Crystal record: CsNC (Amm2)

CsNC was modelled from CsNO (Amm2; itself made from CsO2 by substitution) by replacing O by C.

Our DFT code relaxed the cell in r2SCAN, with our DFT code's soft PAW datasets, plane waves to 500 eV, Gaussian smearing of 0.1 eV. That geometry also served for the hybrid HSE03 (our DFT code). A copy was also relaxed with PBEsol (our DFT code).

Computing times, on virtual CPUs of a shared Intel Xeon (Granite Rapids) server
Method | k-points | One run
r2SCAN (our DFT code) | 10×9×9 | 2.2 min on 1 CPU
r2SCAN (VASP) | 10×9×9 | not given
PBEsol (our DFT code) | 10×9×9 | 47 s on 1 CPU
r2SCAN+D4 (VASP) | 10×9×9 | not given
HSE03 (our DFT code) | 6×5×5 | 2.8 min on 1 CPU
One run is the wall time to compute the 3-atom cell from scratch, at fixed geometry with those k-points, plus any analysis of its bands, orbitals and charges, which differs between methods.

The formation energy's elemental references include diamond-cubic C.

The crystal is orthorhombic (Amm2). Its primitive cell in JSON:
{"lattice_angstrom": [[4.0418, 0.0, 0.0], [0.0, 2.9014, 3.2741], [0.0, -2.9014, 3.2741]], "species": ["N", "C", "Cs"], "fractional": [[0.5, 0.0956, 0.0956], [0.5, 0.9169, 0.9169], [0.0, 0.4874, 0.4874]]}

Property | r2SCAN | HSE03 | PBEsol
Band gap (eV) | 4.70 | 5.53 | 3.99
Formation energy (eV/atom) | −0.417 | n/a | −0.219
Volume per atom (Å³) | 25.60 | n/a | 24.53
Harmonic-mean electron mass (m_e) | 0.688 | n/a | 0.687
Harmonic-mean hole mass (m_e) | 1.99 | n/a | 1.80
Highest TO phonon at Γ (cm⁻¹) | 2132 | n/a | 2084

In r2SCAN the gap is indirect; the valence edge is mainly C p and N p; the conduction edge is mainly C p and N p. Local-orbital LDA in the program CP2K disagrees on the harmonic-mean electron mass, giving 0.993 m_e.

At 0 K, r2SCAN finds no imaginary vibration at the zone centre, though PBEsol finds it unstable against strain.